Crystal record: SnPbGe2Si20 (P1)

SnPbGe2Si20 was modelled from SnGeSi10 (Cm; itself made from Si by substitution) by replacing 50% of the Sn by Pb in an ordered pattern.

How was it computed?
The geometry is from PBEsol (VASP, 500 eV cutoff). Single-point runs followed with the hybrid HSE06 (VASP).

Computing times, on virtual CPUs of a shared server
Method | k-points | One run
PBEsol (VASP) | 3×3×3 | 5.5 min on 2 CPUs
r2SCAN (VASP) | 3×3×3 | 7 min on 2 CPUs
HSE06 (VASP) | 2×2×2 | 5.2 min on 6 CPUs
One run is the wall time to compute the 24-atom cell from scratch, at fixed geometry with those k-points, plus any analysis of its bands, orbitals and charges, which differs between methods.

Spin-orbit coupling is left out of the properties listed below, though the crystal holds Pb.

What does the calculation predict?
Method | Band gap (eV) | Formation energy (eV/atom) | Volume per atom (Å³)
PBEsol | 0.08 | 0.086 | 21.40
HSE06 | 0.73 | n/a | n/a

The PBEsol gap is so narrow that the bands may be crossed or inverted. The tight-binding model GFN1-xTB disagrees on the volume per atom, giving 23.21 Å³.

What is known of its stability?
At 0 K, the machine-learned potential PET-OMat-S finds no imaginary vibration at the zone centre. In PBEsol it is unstable against its elements.

Where are the atoms?
The crystal is triclinic (P1). Its primitive cell in POSCAR format:
SnPbGe2Si20
1.0
-7.8489 0.0002 0.0007
3.9238 -1.8012 7.6394
-1.9624 8.566 0.0012
Si Ge Pb Sn
20 2 1 1
Direct
0.281 0.4043 0.6847
0.7841 0.4086 0.681
0.5483 0.9369 0.6811
0.0459 0.9308 0.6775
0.3579 0.7957 0.1574
0.8591 0.7955 0.157
0.9584 0.0824 0.331
0.4581 0.0821 0.3318
0.1015 0.2859 0.1634
0.6019 0.2845 0.1636
0.2088 0.5781 0.306
0.7161 0.5775 0.3054
0.0161 0.4551 0.8429
0.5175 0.455 0.843
0.1282 0.7531 0.9944
0.6272 0.7524 0.9956
0.2728 0.9651 0.8362
0.7735 0.9638 0.8363
0.3724 0.2475 0.0056
0.872 0.2463 0.0045
0.1867 0.1243 0.5005
0.6882 0.126 0.5005
0.4372 0.6247 0.5008
0.9372 0.6245 0.4997